NaBiPb2O6 (P4mm)

This crystal was derived from NaBiTi2O6 (Cmm2) by replacing Ti by Zr, then replacing Zr by Pb.

VASP relaxed the cell in r2SCAN, with PBE PAW potentials (O, Na_pv, Pb_d, Bi_d), a 520 eV cutoff, Gaussian smearing of 0.02 eV. That geometry also served for the hybrid HSE06@PBE (GPAW). A copy was also relaxed with PBE (VASP).

Computing times, on virtual CPUs of a shared server
Method | k-points | One run
r2SCAN (VASP) | 5×5×6 | not given
r2SCAN (GPAW) | 5×5×6 | 4.9 min on 4 CPUs
PBE (VASP) | 5×5×6 | not given
mBJ (VASP) | 5×5×6 | not given
HSE06@PBE (GPAW) | 3×3×4 | 2.5 min on 4 CPUs
One run is the wall time to compute the 10-atom cell from scratch, at fixed geometry with those k-points, plus any analysis of its bands, orbitals and charges, which differs between methods.

The cell's proportions changed by 30% as it relaxed. A machine-learned potential finds that this structure, once disturbed, distorts and gains at least 25 meV per atom. The HSE06@PBE k-mesh misses a band edge, which was reached by a step of 0.20 eV along the r2SCAN bands. Spin-orbit coupling is left out of the properties listed below, though the crystal holds Bi and Pb.

The crystal is tetragonal (P4mm). Its primitive cell in POSCAR format:
NaBiPb2O6
1.0
3.9239 -3.9239 0
3.9239 3.9239 0
0 0 5.1848
O Na Pb Bi
6 1 2 1
Direct
0.5 0 0.4485
0 0.5 0.4485
0.7405 0.7405 0.8846
0.2595 0.2595 0.8846
0.7405 0.2595 0.8846
0.2595 0.7405 0.8846
0 0 0.6253
0.5 0 0.0592
0 0.5 0.0592
0.5 0.5 0.6408

Property | r2SCAN | HSE06@PBE | PBE
Band gap (eV) | 0.63 | 1.35 | 0.30
Formation energy (eV/atom) | −1.119 | n/a | −0.988
Volume per atom (Å³) | 15.97 | n/a | 16.82
Harmonic-mean electron mass (m_e) | 0.292 | n/a | 0.296

In r2SCAN the gap is indirect; the valence edge is mainly O p; the conduction edge is mainly Pb s and O p.

At 0 K, the machine-learned potential SevenNet-0 finds it unstable, with imaginary vibration at the zone centre (down to 100i cm⁻¹).